Relaxed structures: HfZr3N4

In HfZr3N4, every Zr atom was replaced by Ti, Mo or Ta. Each began in the structure of HfZr3N4, and the atoms and the lattice relaxed within its symmetry.

HfTa3N4 (P4/mmm), unstable to distortion according to a learned potential, relaxed in PBE (VASP):
{"group": "P4/mmm", "cell": {"a": 3.148, "c": 8.879}, "sites": [["Hf", "1c", 0.5, 0.5, 0], ["N", "1a", 0, 0, 0], ["N", "1b", 0, 0, 0.5], ["N", "2h", 0.5, 0.5, 0.2511], ["Ta", "1d", 0.5, 0.5, 0.5], ["Ta", "2g", 0, 0, 0.254]]}

HfTa3N4 (P4/mmm), held on the lattice of HfZr3N4, relaxed in PBE (VASP):
{"group": "P4/mmm", "cell": {"a": 3.241, "c": 9.156}, "sites": [["Hf", "1c", 0.5, 0.5, 0], ["N", "1a", 0, 0, 0], ["N", "1b", 0, 0, 0.5], ["N", "2h", 0.5, 0.5, 0.2511], ["Ta", "1d", 0.5, 0.5, 0.5], ["Ta", "2g", 0, 0, 0.2579]]}
